Computed properties of NaCd2InBr6 (R3)

NaCd2InBr6 was built from NaCa2InBr6 (R3) by replacing Ca by Cd.

How was it computed?
Structure relaxed by r2SCAN in a DFT program. Relaxed separately: the hybrid HSE06, PBEsol and the machine-learned potential MACE-MPA-0.

Computing times, on virtual CPUs of a shared Intel Xeon server
Method | k-points | One run
r2SCAN | 5×5×5 | 5.6 min on 1 CPU
PBEsol | 5×5×5 | 2.9 min on 1 CPU
r2SCAN+rVV10 | 5×5×5 | 2.2 min on 1 CPU
r2SCANh | 2×2×2 | 2.7 min on 1 CPU
HSE06 | 2×2×2 | 92 s on 1 CPU
MACE-MPA-0 | n/a | under 1 s on 1 CPU
One run is the wall time to compute the 10-atom cell from scratch, at fixed geometry with those k-points, plus any analysis of its bands, orbitals and charges, which differs between methods. Semilocal runs correct the energies, forces and stresses of r2SCANh and HSE06 for a coarse k-mesh, and a single run's time leaves them out.

The formation energy's elemental references include the Br2 molecule. The HSE06 k-mesh is coarse, which can put its gap about 0.05 eV off.

Where are the atoms?
Trigonal, R3 (No. 146, hexagonal axes), with a = 7.503 Å, c = 18.958 Å
Na 3a (0, 0, 0.9969)
Cd 3a (0, 0, 0.2040), 3a (0, 0, 0.6964)
Br 9b (0.0521, 0.3413, 0.2758), 9b (0.3228, 0.2429, 0.1080)
In 3a (0, 0, 0.4749)

Na has 6 Br at 3.04 Å; Cd has 6 Br at 2.75 to 2.84 Å; In has 6 Br at 3.20 to 3.43 Å.

What does the calculation predict?
Property | Method and value
Band gap (eV) | r2SCAN gives 1.36, HSE06 gives 1.78, PBEsol gives 0.91
Formation energy (eV/atom) | r2SCAN gives −1.206, HSE06 gives −1.092, PBEsol gives −1.027, MACE-MPA-0 gives −1.084
Volume per atom (Å³) | r2SCAN gives 30.81, HSE06 gives 31.28, PBEsol gives 29.90, MACE-MPA-0 gives 32.35
Mean static permittivity | r2SCAN gives 14.1, PBEsol gives 14.0
Bulk modulus (GPa) | HSE06 gives 26, PBEsol gives 28, MACE-MPA-0 gives 22
Harmonic-mean electron mass (m_e) | r2SCAN gives 0.503, PBEsol gives 0.676

In r2SCAN the gap is indirect; the valence edge is mainly Br p and In s; the conduction edge is mainly Cd s and Br p.

What is known of its stability?
At 0 K, r2SCAN finds no imaginary vibration at the zone centre.